Relaxed structures: ZrSnS2Se2

In a sheet of ZrSnS2Se2, a fraction x of the Se atoms was replaced by Te. Every composition used one cell of 12 atoms with 4 of these sites, and the atoms and the in-plane lattice relaxed.

A sheet of Zr2Sn2S4TeSe3, relaxed in PBEsol (VASP):
12
Lattice="3.6595 6.6695 0 -7.319 0 0 0 0 16.2689" pbc="T T F"
Te 0 4.555 6.271
Se -3.659 4.51 6.5
S -5.473 1.026 6.757
S -1.846 1.026 6.757
Sn -5.491 3.269 8.072
Sn -1.828 3.269 8.072
Zr -3.659 6.663 8.226
Zr -3.659 0.088 8.324
S -1.82 5.529 9.549
S 1.82 5.529 9.549
Se 0 2.234 9.75
Se -3.659 2.321 9.787

A sheet of ZrSnS2TeSe, relaxed in PBEsol (VASP):
12
Lattice="3.6799 6.7206 0 -7.3598 0 0 0 0 16.3042" pbc="T T F"
Te 0 4.47 6.252
Se -3.68 4.513 6.536
S -5.507 1.088 6.765
S -1.852 1.088 6.765
Zr -3.68 0 8.152
Zr 0 0 8.152
Sn -1.84 3.36 8.152
Sn 1.84 3.36 8.152
S -1.828 5.633 9.539
S 1.828 5.633 9.539
Se 0 2.208 9.768
Te -3.68 2.251 10.052

A sheet of Zr2Sn2S4Te3Se, relaxed in PBEsol (VASP):
12
Lattice="3.6899 6.8122 0 -7.3797 0 0 0 0 16.3394" pbc="T T F"
Te -3.69 4.606 6.286
Te 0 4.673 6.308
S -5.54 1.058 6.823
S -1.839 1.058 6.823
Sn -5.543 3.316 8.117
Sn -1.837 3.316 8.117
Zr 0 0.006 8.28
Zr -3.69 0.079 8.337
S -1.842 5.654 9.54
S 1.842 5.654 9.54
Se -3.69 2.33 9.794
Te 0 2.31 10.073

A sheet of ZrSnS2Te2, relaxed in PBEsol (VASP):
12
Lattice="3.705 6.8727 0 -7.4099 0 0 0 0 16.3747" pbc="T T F"
Te -3.705 4.604 6.297
Te 0 4.604 6.297
S -5.557 1.125 6.845
S -1.852 1.125 6.845
Zr -3.705 0 8.187
Zr 0 0 8.187
Sn -1.852 3.436 8.187
Sn 1.852 3.436 8.187
S -1.852 5.748 9.529
S 1.852 5.748 9.529
Te -3.705 2.269 10.078
Te 0 2.269 10.078
